Relaxed structures: LaCuCoP2

Films of LaCuCoP2 with (100) faces were cut to different thicknesses. Each has the bulk's composition, and bare surfaces. The in-plane lattice was held at the bulk's, and all atoms relaxed.

LaCuCoP2 (I-4m2), relaxed in r2SCAN (doubtful: it relaxed to a cell whose proportions differ from the given one's by over 8%):
{"group": "I-4m2", "cell": {"a": 3.861, "c": 11.022}, "sites": [["Co", "2d", 0, 0.5, 0.75], ["Cu", "2c", 0, 0.5, 0.25], ["La", "2a", 0, 0, 0], ["P", "4e", 0, 0, 0.357]]}

The (100) surface of LaCuCoP2 (I-4m2), 3.9 Å film, relaxed in PBEsol:
10
Lattice="3.9062 0 0 0 10.124 0 0 0 14.9633" pbc="T T F"
Cu 0 1.922 5.084
P 1.953 0.883 5.443
Co 1.953 2.857 6.339
P 0 3.703 6.619
La 1.953 5.821 7.299
La 0 0.759 7.664
P 1.953 8.765 8.344
Co 0 7.919 8.625
P 0 5.945 9.521
Cu 1.953 6.984 9.879

The (100) surface of LaCuCoP2 (I-4m2), 5.9 Å film, spin-polarized, relaxed in PBEsol:
15
Lattice="3.9062 0 0 0 10.124 0 0 0 16.9265" pbc="T T F"
P 1.953 8.219 6.234
La 1.953 5.117 6.493
P 1.953 1.562 6.574
Cu 0 2.567 6.673
Co 0 7.641 6.863
La 0 0.07 8.463
Co 1.953 2.771 8.463
P 0 3.953 8.463
P 0 6.202 8.463
Cu 1.953 7.66 8.463
Co 0 7.641 10.064
Cu 0 2.567 10.254
P 1.953 1.562 10.352
La 1.953 5.117 10.434
P 1.953 8.219 10.693

The (100) surface of LaCuCoP2 (I-4m2), 5.9 Å film, spin-polarized, relaxed in r2SCAN (doubtful):
15
Lattice="3.8611 0 0 0 11.0221 0 0 0 16.9265" pbc="T T F"
P 1.931 8.711 6.189
La 1.931 5.626 6.512
P 1.931 1.746 6.647
Cu 0 2.806 6.795
Co 0 8.205 6.872
La 0 0.165 8.463
Co 1.931 3.181 8.463
P 0 4.414 8.463
P 0 6.754 8.463
Cu 1.931 8.454 8.463
Cu 0 2.806 10.131
Co 0 8.205 10.055
P 1.931 1.746 10.279
La 1.931 5.626 10.414
P 1.931 8.711 10.737

The (100) surface of LaCuCoP2 (I-4m2), 7.9 Å film, relaxed in PBEsol:
20
Lattice="3.9062 0 0 0 10.124 0 0 0 18.8898" pbc="T T F"
P 1.953 8.12 6.356
P 1.953 1.852 6.529
La 1.953 5.098 6.563
Cu 0 2.799 6.727
Co 0 7.356 6.914
La 0 0.012 7.952
Co 1.953 2.745 8.644
Cu 1.953 7.449 8.564
P 0 3.929 8.664
P 0 6.198 8.743
P 1.953 1.136 10.147
Co 0 7.807 10.246
P 1.953 8.991 10.225
Cu 0 2.387 10.326
La 1.953 5.074 10.938
Co 1.953 2.294 11.976
Cu 1.953 7.861 12.163
La 0 0.036 12.327
P 0 6.914 12.361
P 0 3.058 12.534

The (100) surface of LaCuCoP2 (I-4m2), 7.9 Å film, relaxed in r2SCAN:
20
Lattice="3.8611 0 0 0 11.0221 0 0 0 18.8898" pbc="T T F"
P 1.931 8.662 6.35
P 1.931 2.137 6.593
La 1.931 5.541 6.729
Cu 0 3.063 6.978
Co 0 7.95 6.976
La 0 0.026 7.848
Cu 1.931 8.109 8.572
Co 1.931 3.023 8.745
P 0 4.339 8.822
P 0 6.749 8.799
P 1.931 1.238 10.091
Co 0 8.534 10.144
P 1.931 9.85 10.068
Cu 0 2.598 10.318
La 1.931 5.537 11.041
Co 1.931 2.439 11.913
Cu 1.931 8.574 11.912
La 0 0.03 12.161
P 0 7.648 12.297
P 0 3.151 12.54
